Relaxed structures: In3AlN4

In In3AlN4, every N atom was replaced by P, As or Sb. Each began in the structure of In3AlN4, and the atoms and the lattice relaxed within its symmetry.

In3AlN4 (Cm), relaxed in r2SCAN (VASP):
{"group": "Cm", "cell": {"a": 12.604, "b": 3.424, "c": 5.955, "beta": 117.84}, "sites": [["Al", "2a", 0.4983, 0.5, 0.6603], ["In", "2a", 0.2424, 0.5, 0.0771], ["In", "2a", 0.2558, 0, 0.5876], ["In", "2a", 0.4999, 0, 0.1718], ["N", "2a", 0.046, 0.5, 0.8541], ["N", "2a", 0.0607, 0, 0.422], ["N", "2a", 0.3098, 0, 0.9798], ["N", "2a", 0.327, 0.5, 0.4872]]}

In3AlN4 (Cm), relaxed in BLYP+D3 (SIESTA):
{"group": "Cm", "cell": {"a": 12.831, "b": 3.461, "c": 6.028, "beta": 117.64}, "sites": [["Al", "2a", 0.4983, 0.5, 0.6606], ["In", "2a", 0.2417, 0.5, 0.0775], ["In", "2a", 0.2549, 0, 0.5863], ["In", "2a", 0.4993, 0, 0.1707], ["N", "2a", 0.0465, 0.5, 0.853], ["N", "2a", 0.061, 0, 0.4231], ["N", "2a", 0.31, 0, 0.98], ["N", "2a", 0.3283, 0.5, 0.4889]]}

In3AlP4 (Cm), relaxed in BLYP+D3 (SIESTA):
{"group": "Cm", "cell": {"a": 15.475, "b": 4.149, "c": 7.191, "beta": 117.52}, "sites": [["Al", "2a", 0.4987, 0.5, 0.663], ["In", "2a", 0.2436, 0.5, 0.0784], ["In", "2a", 0.2515, 0, 0.584], ["In", "2a", 0.4986, 0, 0.1673], ["P", "2a", 0.0536, 0.5, 0.8719], ["P", "2a", 0.0618, 0, 0.4102], ["P", "2a", 0.3109, 0, 0.9803], ["P", "2a", 0.3212, 0.5, 0.4849]]}

In3AlAs4 (Cm), relaxed in r2SCAN (VASP):
{"group": "Cm", "cell": {"a": 15.718, "b": 4.229, "c": 7.326, "beta": 117.66}, "sites": [["Al", "2a", 0.4987, 0.5, 0.6634], ["As", "2a", 0.0535, 0.5, 0.8732], ["As", "2a", 0.0618, 0, 0.4093], ["As", "2a", 0.3109, 0, 0.9802], ["As", "2a", 0.32, 0.5, 0.4835], ["In", "2a", 0.2441, 0.5, 0.0782], ["In", "2a", 0.2518, 0, 0.5844], ["In", "2a", 0.4991, 0, 0.1679]]}

In3AlAs4 (Cm), relaxed in PBEsol (VASP):
{"group": "Cm", "cell": {"a": 15.677, "b": 4.222, "c": 7.307, "beta": 117.67}, "sites": [["Al", "2a", 0.4989, 0.5, 0.6637], ["As", "2a", 0.0534, 0.5, 0.8739], ["As", "2a", 0.0621, 0, 0.4089], ["As", "2a", 0.3108, 0, 0.9802], ["As", "2a", 0.3197, 0.5, 0.4829], ["In", "2a", 0.2438, 0.5, 0.0778], ["In", "2a", 0.252, 0, 0.5843], ["In", "2a", 0.4992, 0, 0.1684]]}

In3AlAs4 (Cm), relaxed in BLYP+D3 (SIESTA):
{"group": "Cm", "cell": {"a": 16.026, "b": 4.297, "c": 7.448, "beta": 117.53}, "sites": [["Al", "2a", 0.4987, 0.5, 0.6629], ["As", "2a", 0.054, 0.5, 0.8733], ["As", "2a", 0.062, 0, 0.409], ["As", "2a", 0.311, 0, 0.9805], ["As", "2a", 0.3204, 0.5, 0.4843], ["In", "2a", 0.2438, 0.5, 0.0786], ["In", "2a", 0.2514, 0, 0.5843], ["In", "2a", 0.4988, 0, 0.1671]]}

In3AlSb4 (Cm), relaxed in r2SCAN (VASP):
{"group": "Cm", "cell": {"a": 16.944, "b": 4.555, "c": 7.886, "beta": 117.65}, "sites": [["Al", "2a", 0.4988, 0.5, 0.6638], ["In", "2a", 0.2448, 0.5, 0.0789], ["In", "2a", 0.251, 0, 0.5837], ["In", "2a", 0.499, 0, 0.1672], ["Sb", "2a", 0.0552, 0.5, 0.8776], ["Sb", "2a", 0.0618, 0, 0.4061], ["Sb", "2a", 0.311, 0, 0.98], ["Sb", "2a", 0.3183, 0.5, 0.4826]]}

In3AlSb4 (Cm), relaxed in PBEsol (VASP):
{"group": "Cm", "cell": {"a": 16.851, "b": 4.534, "c": 7.845, "beta": 117.68}, "sites": [["Al", "2a", 0.499, 0.5, 0.6641], ["In", "2a", 0.2446, 0.5, 0.0787], ["In", "2a", 0.2513, 0, 0.5837], ["In", "2a", 0.499, 0, 0.1675], ["Sb", "2a", 0.055, 0.5, 0.8781], ["Sb", "2a", 0.062, 0, 0.4058], ["Sb", "2a", 0.3109, 0, 0.9799], ["Sb", "2a", 0.3182, 0.5, 0.4822]]}

In3AlSb4 (Cm), relaxed in BLYP+D3 (SIESTA):
{"group": "Cm", "cell": {"a": 17.248, "b": 4.629, "c": 8.019, "beta": 117.58}, "sites": [["Al", "2a", 0.4988, 0.5, 0.6633], ["In", "2a", 0.2446, 0.5, 0.0793], ["In", "2a", 0.251, 0, 0.584], ["In", "2a", 0.4987, 0, 0.1666], ["Sb", "2a", 0.0554, 0.5, 0.8776], ["Sb", "2a", 0.062, 0, 0.4058], ["Sb", "2a", 0.3111, 0, 0.9803], ["Sb", "2a", 0.3186, 0.5, 0.4831]]}
